Computed properties of BaAgCrTe3 (P21/m)

The starting structure is a calculated one from the Open Quantum Materials Database.

We optimised the atoms and lattice with plane-wave PBEsol in our DFT code, keeping the symmetry. We then ran the hybrid HSE06 (VASP) on the result. For comparison we relaxed it with the machine-learned potential MACE-MPA-0.

Computing times, on virtual CPUs of a shared AMD EPYC server
Method | k-points | One run
PBEsol (our DFT code) | 4×6×3 | 96 s on 2 CPUs
r2SCAN (VASP) | 4×6×3 | not given
HISS (our DFT code) | 2×4×2 | 2.9 min on 2 CPUs
HSE06 (VASP) | 2×4×2 | not given
MACE-MPA-0 | n/a | under 1 s on 1 CPU
PBEsol+DMFT (w2dynamics) | 8×4×4 | not given
One run is the wall time to compute the 12-atom cell from scratch, at fixed geometry with those k-points, plus any analysis of its bands, orbitals and charges, which differs between methods. Semilocal runs correct the energies, forces and stresses of HISS (our DFT code) for a coarse k-mesh, and a single run's time leaves them out. DMFT's k-points and times are for primitive cells, which can have fewer atoms, and one run covers its bands and all the iterations of its loop.

Spin-orbit coupling is left out of the properties listed below, though the crystal holds Te. Bulk BaAgCrTe3 was computed with parallel spins. At its relaxed geometry under PBEsol, the lower of two antiparallel starts ends within 15 meV per magnetic atom, so the true order is left open.

data_BaAgCrTe3
_symmetry_space_group_name_H-M 'P21/m'
_symmetry_Int_Tables_number 11
_cell_length_a 8.075
_cell_length_b 4.274
_cell_length_c 9.993
_cell_angle_alpha 90
_cell_angle_beta 107.18
_cell_angle_gamma 90
loop_
_atom_site_label
_atom_site_fract_x
_atom_site_fract_y
_atom_site_fract_z
Cr1 0.3219 0.25 0.3495
Ag1 0.0746 0.75 0.095
Te1 0.1095 0.75 0.3796
Te2 0.4561 0.25 0.6291
Te3 0.2865 0.25 0.0627
Ba1 0.772 0.25 0.2203

Band gap (eV): PBEsol gives 0.10, HSE06 gives 0.50
Formation energy (eV/atom): PBEsol gives −0.647, MACE-MPA-0 gives −0.685
Spin moment per atom (μB): PBEsol gives 0.50, HSE06 gives 0.50
Volume per atom (Å³): PBEsol gives 27.46, MACE-MPA-0 gives 30.03
Bulk modulus (GPa): PBEsol gives 41, MACE-MPA-0 gives 32
Shear modulus (GPa): PBEsol gives 21, MACE-MPA-0 gives 15

The PBEsol gap is so narrow that the bands may be crossed or inverted. Dynamical mean-field theory (PBEsol+DMFT in w2dynamics; U = 4.5 eV and J = 0.7 eV on Cr d; a static U of 2 eV on Te p) describes the paramagnet at 600 K. Such results depend on U and J, and a gap is typically 0.6 eV off. The paramagnet is an insulator, whose states are 9% Cr d just below the gap and 39% just above. It has a gap of about 0.3 eV and unscreened d moments of up to 3.4 μB.

At 0 K, PBEsol finds no imaginary vibration at the zone centre.